Relaxed structures: Bi2O2Se

Biaxial strain was applied to Bi2O2Se in the (001) plane. Positive strain is tensile. The atoms and the rest of the lattice relaxed, so that the only stress is the imposed one.

Bi2O2Se (I4/mmm), -1.6% biaxial strain in the (001) plane, relaxed in PBEsol (VASP):
{"group": "I4/mmm", "cell": {"a": 3.812, "c": 12.299}, "sites": [["Bi", "4e", 0, 0, 0.3551], ["O", "4d", 0, 0.5, 0.25], ["Se", "2a", 0, 0, 0]]}

Bi2O2Se (I4/mmm), -0.8% biaxial strain in the (001) plane, relaxed in PBEsol (VASP):
{"group": "I4/mmm", "cell": {"a": 3.843, "c": 12.224}, "sites": [["Bi", "4e", 0, 0, 0.3547], ["O", "4d", 0, 0.5, 0.25], ["Se", "2a", 0, 0, 0]]}

Bi2O2Se (I4/mmm), +0.8% biaxial strain in the (001) plane, relaxed in PBEsol (VASP):
{"group": "I4/mmm", "cell": {"a": 3.905, "c": 12.076}, "sites": [["Bi", "4e", 0, 0, 0.3539], ["O", "4d", 0, 0.5, 0.25], ["Se", "2a", 0, 0, 0]]}

Bi2O2Se (I4/mmm), +1.6% biaxial strain in the (001) plane, relaxed in PBEsol (VASP):
{"group": "I4/mmm", "cell": {"a": 3.936, "c": 12.004}, "sites": [["Bi", "4e", 0, 0, 0.3535], ["O", "4d", 0, 0.5, 0.25], ["Se", "2a", 0, 0, 0]]}

Bi2O2Se (I4/mmm), +1.6% biaxial strain in the (001) plane, other dimensions held, relaxed in PBEsol (VASP):
{"group": "I4/mmm", "cell": {"a": 3.936, "c": 12.149}, "sites": [["Bi", "4e", 0, 0, 0.3528], ["O", "4d", 0, 0.5, 0.25], ["Se", "2a", 0, 0, 0]]}
